Relaxed structures: TiVMoCo

Films of TiVMoCo with (110) faces were cut to different thicknesses. Each has the bulk's composition, and bare surfaces. The in-plane lattice was held at the bulk's, and all atoms relaxed.

The (110) surface of TiVMoCo (F-43m), 4.2 Å film, relaxed in r2SCAN:
8
Lattice="5.9965 0 0 0 4.2402 0 0 0 15.1059" pbc="T T F"
Ti 2.909 2.12 6.405
Mo 4.581 0 6.497
Co 1.436 0 6.739
V 0.069 2.12 6.755
V 3.068 0 8.351
Co 4.434 2.12 8.367
Mo 1.583 2.12 8.609
Ti 5.907 0 8.701

The (110) surface of TiVMoCo (F-43m), 4.2 Å film, relaxed in PBEsol:
8
Lattice="5.9563 0 0 0 4.2117 0 0 0 15.1059" pbc="T T F"
Ti 2.9 2.106 6.41
Mo 4.55 0 6.511
Co 1.426 0 6.731
V 0.059 2.106 6.758
V 3.037 0 8.348
Co 4.404 2.106 8.375
Mo 1.572 2.106 8.595
Ti 5.878 0 8.696

The (110) surface of TiVMoCo (F-43m), 6.3 Å film, relaxed in r2SCAN:
12
Lattice="5.9965 0 0 0 4.2402 0 0 0 17.2117" pbc="T T F"
Ti 2.947 2.12 6.432
Mo 4.537 0 6.503
V 5.995 2.12 6.62
Co 1.5 0 6.687
V 3.045 0 8.606
Ti 5.97 0 8.606
Mo 1.531 2.12 8.606
Co 4.47 2.12 8.606
Co 1.5 0 10.525
V 5.995 2.12 10.592
Mo 4.537 0 10.709
Ti 2.947 2.12 10.779

The (110) surface of TiVMoCo (F-43m), 6.3 Å film, relaxed in PBEsol:
12
Lattice="5.9563 0 0 0 4.2117 0 0 0 17.2117" pbc="T T F"
Ti 2.93 2.106 6.446
Mo 4.507 0 6.514
V 5.946 2.106 6.639
Co 1.494 0 6.692
V 3.03 0 8.606
Ti 5.932 0 8.606
Mo 1.523 2.106 8.606
Co 4.434 2.106 8.606
Co 1.494 0 10.519
V 5.946 2.106 10.573
Mo 4.507 0 10.697
Ti 2.93 2.106 10.766

The (110) surface of TiVMoCo (F-43m), 8.4 Å film, relaxed in r2SCAN:
16
Lattice="5.9965 0 0 0 4.2402 0 0 0 19.3176" pbc="T T F"
Ti 2.959 2.12 6.419
Mo 4.539 0 6.486
V 0.018 2.12 6.63
Co 1.482 0 6.675
V 3.011 0 8.498
Ti 5.984 0 8.615
Mo 1.506 2.12 8.619
Co 4.487 2.12 8.564
Mo 4.504 0 10.699
Ti 2.986 2.12 10.702
Co 1.489 0 10.754
V 0.013 2.12 10.819
Co 4.481 2.12 12.642
V 3.016 0 12.687
Mo 1.541 2.12 12.831
Ti 5.957 0 12.898

The (110) surface of TiVMoCo (F-43m), 8.4 Å film, relaxed in PBEsol:
16
Lattice="5.9563 0 0 0 4.2117 0 0 0 19.3176" pbc="T T F"
Ti 2.942 2.106 6.447
Mo 4.509 0 6.504
Co 1.47 0 6.683
V 0.009 2.106 6.655
V 2.995 0 8.509
Ti 5.946 0 8.624
Mo 1.496 2.106 8.624
Co 4.458 2.106 8.575
Co 1.48 0 10.743
Mo 4.475 0 10.693
Ti 2.968 2.106 10.694
V 0.017 2.106 10.809
Co 4.448 2.106 12.635
V 2.987 0 12.662
Mo 1.53 2.106 12.814
Ti 5.921 0 12.871

The (110) surface of TiVMoCo (F-43m), 10.5 Å film, relaxed in r2SCAN:
20
Lattice="5.9965 0 0 0 4.2402 0 0 0 21.4234" pbc="T T F"
Ti 2.962 2.12 6.414
Mo 4.534 0 6.502
V 0.011 2.12 6.611
Co 1.488 0 6.669
V 3.015 0 8.527
Ti 5.989 0 8.612
Mo 1.512 2.12 8.604
Co 4.493 2.12 8.568
Co 1.497 0 10.712
Mo 4.486 0 10.712
Ti 2.983 2.12 10.712
V 5.989 2.12 10.712
Ti 5.989 0 12.812
Mo 1.512 2.12 12.819
V 3.015 0 12.896
Co 4.493 2.12 12.855
Co 1.488 0 14.754
V 0.011 2.12 14.812
Mo 4.534 0 14.922
Ti 2.962 2.12 15.009

The (110) surface of TiVMoCo (F-43m), 10.5 Å film, relaxed in PBEsol:
20
Lattice="5.9563 0 0 0 4.2117 0 0 0 21.4234" pbc="T T F"
Ti 2.948 2.106 6.446
Mo 4.502 0 6.529
V 0.004 2.106 6.644
Co 1.48 0 6.685
V 2.998 0 8.542
Ti 5.95 0 8.629
Mo 1.503 2.106 8.615
Co 4.46 2.106 8.581
Co 1.491 0 10.712
Mo 4.456 0 10.712
Ti 2.961 2.106 10.712
V 5.944 2.106 10.712
Ti 5.95 0 12.795
Mo 1.503 2.106 12.808
Co 4.46 2.106 12.842
V 2.998 0 12.881
Co 1.48 0 14.739
V 0.004 2.106 14.779
Mo 4.502 0 14.894
Ti 2.948 2.106 14.978
